Relaxed structures: Ca2CuO2Cl2

In Ca2CuO2Cl2, every Cu atom was replaced by Cr, Zn or Pd. Each began in the structure of Ca2CuO2Cl2, and the atoms and the lattice relaxed within its symmetry.

Ca2CrO2Cl2 (I4/mmm), spin-polarized, not the ground state, unstable to distortion according to a learned potential, relaxed in PBE (SIESTA):
{"group": "I4/mmm", "cell": {"a": 3.964, "c": 15.169}, "sites": [["Ca", "4e", 0, 0, 0.3949], ["Cl", "4e", 0, 0, 0.1847], ["Cr", "2a", 0, 0, 0], ["O", "4c", 0, 0.5, 0]]}

Ca2ZnO2Cl2 (I4/mmm), unstable to distortion according to a learned potential, relaxed in PBE (SIESTA):
{"group": "I4/mmm", "cell": {"a": 4.006, "c": 14.789}, "sites": [["Ca", "4e", 0, 0, 0.3962], ["Cl", "4e", 0, 0, 0.1829], ["O", "4c", 0, 0.5, 0], ["Zn", "2a", 0, 0, 0]]}

Ca2PdO2Cl2 (I4/mmm), unstable to distortion according to a learned potential, relaxed in PBE (SIESTA):
{"group": "I4/mmm", "cell": {"a": 4.04, "c": 15.138}, "sites": [["Ca", "4e", 0, 0, 0.3921], ["Cl", "4e", 0, 0, 0.1902], ["O", "4c", 0, 0.5, 0], ["Pd", "2a", 0, 0, 0]]}

Ca2PdO2Cl2 (I4/mmm), held on the lattice of Ca2CuO2Cl2, relaxed in PBEsol (VASP):
{"group": "I4/mmm", "cell": {"a": 3.83, "c": 14.91}, "sites": [["Ca", "4e", 0, 0, 0.3908], ["Cl", "4e", 0, 0, 0.1912], ["O", "4c", 0, 0.5, 0], ["Pd", "2a", 0, 0, 0]]}

Ca2PdO2Cl2 (I4/mmm), held on the lattice of Ca2CuO2Cl2, relaxed in PBE (SIESTA):
{"group": "I4/mmm", "cell": {"a": 3.899, "c": 15.316}, "sites": [["Ca", "4e", 0, 0, 0.3918], ["Cl", "4e", 0, 0, 0.1901], ["O", "4c", 0, 0.5, 0], ["Pd", "2a", 0, 0, 0]]}
